Relaxed structures: MgZn5S3Se3

In MgZn5S3Se3, every Zn atom was replaced by Cd or Hg. Each began in the structure of MgZn5S3Se3, and the atoms and the lattice relaxed within its symmetry.

MgZn5S3Se3 (P3m1), relaxed in WC (Quantum ESPRESSO):
{"group": "P3m1", "cell": {"a": 3.912, "c": 19.29}, "sites": [["Mg", "1a", 0, 0, 0.4961], ["S", "1c", "2/3", "1/3", 0.1244], ["S", "1c", "2/3", "1/3", 0.4526], ["S", "1c", "2/3", "1/3", 0.7959], ["Se", "1a", 0, 0, 0.2875], ["Se", "1a", 0, 0, 0.6297], ["Se", "1a", 0, 0, 0.9589], ["Zn", "1a", 0, 0, 0.1607], ["Zn", "1a", 0, 0, 0.8321], ["Zn", "1c", "2/3", "1/3", 0.004], ["Zn", "1c", "2/3", "1/3", 0.3326], ["Zn", "1c", "2/3", "1/3", 0.6756]]}

MgZn5S3Se3 (P3m1), relaxed in r2SCAN-L (VASP):
{"group": "P3m1", "cell": {"a": 3.942, "c": 19.406}, "sites": [["Mg", "1a", 0, 0, 0.4955], ["S", "1c", "2/3", "1/3", 0.1247], ["S", "1c", "2/3", "1/3", 0.4539], ["S", "1c", "2/3", "1/3", 0.7952], ["Se", "1a", 0, 0, 0.2882], ["Se", "1a", 0, 0, 0.6283], ["Se", "1a", 0, 0, 0.959], ["Zn", "1a", 0, 0, 0.161], ["Zn", "1a", 0, 0, 0.8319], ["Zn", "1c", "2/3", "1/3", 0.0042], ["Zn", "1c", "2/3", "1/3", 0.3335], ["Zn", "1c", "2/3", "1/3", 0.6746]]}

MgZn5S3Se3 (P3m1), relaxed in CAM-B3LYP (VASP):
{"group": "P3m1", "cell": {"a": 3.952, "c": 19.501}, "sites": [["Mg", "1a", 0, 0, 0.4959], ["S", "1c", "2/3", "1/3", 0.1245], ["S", "1c", "2/3", "1/3", 0.4544], ["S", "1c", "2/3", "1/3", 0.7945], ["Se", "1a", 0, 0, 0.2889], ["Se", "1a", 0, 0, 0.6282], ["Se", "1a", 0, 0, 0.9588], ["Zn", "1a", 0, 0, 0.1619], ["Zn", "1a", 0, 0, 0.8318], ["Zn", "1c", "2/3", "1/3", 0.0036], ["Zn", "1c", "2/3", "1/3", 0.3337], ["Zn", "1c", "2/3", "1/3", 0.6737]]}

MgZn5S3Se3 (P3m1), relaxed in HSE06 (our DFT code):
{"group": "P3m1", "cell": {"a": 3.961, "c": 19.459}, "sites": [["Mg", "1a", 0, 0, 0.4957], ["S", "1c", "2/3", "1/3", 0.1247], ["S", "1c", "2/3", "1/3", 0.4541], ["S", "1c", "2/3", "1/3", 0.7951], ["Se", "1a", 0, 0, 0.2886], ["Se", "1a", 0, 0, 0.6287], ["Se", "1a", 0, 0, 0.9589], ["Zn", "1a", 0, 0, 0.1613], ["Zn", "1a", 0, 0, 0.8316], ["Zn", "1c", "2/3", "1/3", 0.0037], ["Zn", "1c", "2/3", "1/3", 0.3334], ["Zn", "1c", "2/3", "1/3", 0.6742]]}

MgZn5S3Se3 (P3m1), relaxed in LDA (CP2K):
{"group": "P3m1", "cell": {"a": 3.883, "c": 19.167}, "sites": [["Mg", "1a", 0, 0, 0.4969], ["S", "1c", "2/3", "1/3", 0.1241], ["S", "1c", "2/3", "1/3", 0.4517], ["S", "1c", "2/3", "1/3", 0.7961], ["Se", "1a", 0, 0, 0.287], ["Se", "1a", 0, 0, 0.6307], ["Se", "1a", 0, 0, 0.9589], ["Zn", "1a", 0, 0, 0.1604], ["Zn", "1a", 0, 0, 0.8323], ["Zn", "1c", "2/3", "1/3", 0.0039], ["Zn", "1c", "2/3", "1/3", 0.3319], ["Zn", "1c", "2/3", "1/3", 0.6761]]}

MgCd5S3Se3 (P3m1), relaxed in CAM-B3LYP (VASP):
{"group": "P3m1", "cell": {"a": 4.226, "c": 20.779}, "sites": [["Cd", "1a", 0, 0, 0.1654], ["Cd", "1a", 0, 0, 0.8284], ["Cd", "1c", "2/3", "1/3", 0.0034], ["Cd", "1c", "2/3", "1/3", 0.3408], ["Cd", "1c", "2/3", "1/3", 0.6665], ["Mg", "1a", 0, 0, 0.4956], ["S", "1c", "2/3", "1/3", 0.1266], ["S", "1c", "2/3", "1/3", 0.4638], ["S", "1c", "2/3", "1/3", 0.7896], ["Se", "1a", 0, 0, 0.2938], ["Se", "1a", 0, 0, 0.6195], ["Se", "1a", 0, 0, 0.9568]]}

MgCd5S3Se3 (P3m1), relaxed in HSE06 (our DFT code):
{"group": "P3m1", "cell": {"a": 4.232, "c": 20.693}, "sites": [["Cd", "1a", 0, 0, 0.1648], ["Cd", "1a", 0, 0, 0.828], ["Cd", "1c", "2/3", "1/3", 0.0035], ["Cd", "1c", "2/3", "1/3", 0.3407], ["Cd", "1c", "2/3", "1/3", 0.6667], ["Mg", "1a", 0, 0, 0.495], ["S", "1c", "2/3", "1/3", 0.1269], ["S", "1c", "2/3", "1/3", 0.4638], ["S", "1c", "2/3", "1/3", 0.79], ["Se", "1a", 0, 0, 0.2938], ["Se", "1a", 0, 0, 0.6199], ["Se", "1a", 0, 0, 0.9569]]}

MgHg5S3Se3 (P3m1), relaxed in WC (Quantum ESPRESSO):
{"group": "P3m1", "cell": {"a": 4.233, "c": 20.715}, "sites": [["Hg", "1a", 0, 0, 0.1648], ["Hg", "1a", 0, 0, 0.8271], ["Hg", "1c", "2/3", "1/3", 0.0039], ["Hg", "1c", "2/3", "1/3", 0.3423], ["Hg", "1c", "2/3", "1/3", 0.6666], ["Mg", "1a", 0, 0, 0.4938], ["S", "1c", "2/3", "1/3", 0.127], ["S", "1c", "2/3", "1/3", 0.4656], ["S", "1c", "2/3", "1/3", 0.7896], ["Se", "1a", 0, 0, 0.2939], ["Se", "1a", 0, 0, 0.6191], ["Se", "1a", 0, 0, 0.9562]]}

MgHg5S3Se3 (P3m1), relaxed in r2SCAN-L (VASP):
{"group": "P3m1", "cell": {"a": 4.273, "c": 21.08}, "sites": [["Hg", "1a", 0, 0, 0.166], ["Hg", "1a", 0, 0, 0.8268], ["Hg", "1c", "2/3", "1/3", 0.0044], ["Hg", "1c", "2/3", "1/3", 0.3441], ["Hg", "1c", "2/3", "1/3", 0.6657], ["Mg", "1a", 0, 0, 0.4943], ["S", "1c", "2/3", "1/3", 0.127], ["S", "1c", "2/3", "1/3", 0.4671], ["S", "1c", "2/3", "1/3", 0.7881], ["Se", "1a", 0, 0, 0.2946], ["Se", "1a", 0, 0, 0.6167], ["Se", "1a", 0, 0, 0.9554]]}

MgHg5S3Se3 (P3m1), relaxed in CAM-B3LYP (VASP):
{"group": "P3m1", "cell": {"a": 4.252, "c": 20.907}, "sites": [["Hg", "1a", 0, 0, 0.1658], ["Hg", "1a", 0, 0, 0.8282], ["Hg", "1c", "2/3", "1/3", 0.0032], ["Hg", "1c", "2/3", "1/3", 0.3418], ["Hg", "1c", "2/3", "1/3", 0.6655], ["Mg", "1a", 0, 0, 0.495], ["S", "1c", "2/3", "1/3", 0.1269], ["S", "1c", "2/3", "1/3", 0.4649], ["S", "1c", "2/3", "1/3", 0.789], ["Se", "1a", 0, 0, 0.2944], ["Se", "1a", 0, 0, 0.6186], ["Se", "1a", 0, 0, 0.9567]]}

MgHg5S3Se3 (P3m1), relaxed in HSE06 (our DFT code):
{"group": "P3m1", "cell": {"a": 4.252, "c": 20.784}, "sites": [["Hg", "1a", 0, 0, 0.1652], ["Hg", "1a", 0, 0, 0.8279], ["Hg", "1c", "2/3", "1/3", 0.0032], ["Hg", "1c", "2/3", "1/3", 0.3417], ["Hg", "1c", "2/3", "1/3", 0.6658], ["Mg", "1a", 0, 0, 0.4943], ["S", "1c", "2/3", "1/3", 0.1272], ["S", "1c", "2/3", "1/3", 0.4649], ["S", "1c", "2/3", "1/3", 0.7894], ["Se", "1a", 0, 0, 0.2944], ["Se", "1a", 0, 0, 0.6191], ["Se", "1a", 0, 0, 0.9569]]}

MgHg5S3Se3 (P3m1), relaxed in LDA (CP2K):
{"group": "P3m1", "cell": {"a": 4.194, "c": 20.534}, "sites": [["Hg", "1a", 0, 0, 0.1646], ["Hg", "1a", 0, 0, 0.8277], ["Hg", "1c", "2/3", "1/3", 0.0038], ["Hg", "1c", "2/3", "1/3", 0.3413], ["Hg", "1c", "2/3", "1/3", 0.6672], ["Mg", "1a", 0, 0, 0.4945], ["S", "1c", "2/3", "1/3", 0.1268], ["S", "1c", "2/3", "1/3", 0.4642], ["S", "1c", "2/3", "1/3", 0.7902], ["Se", "1a", 0, 0, 0.2932], ["Se", "1a", 0, 0, 0.6202], ["Se", "1a", 0, 0, 0.9564]]}
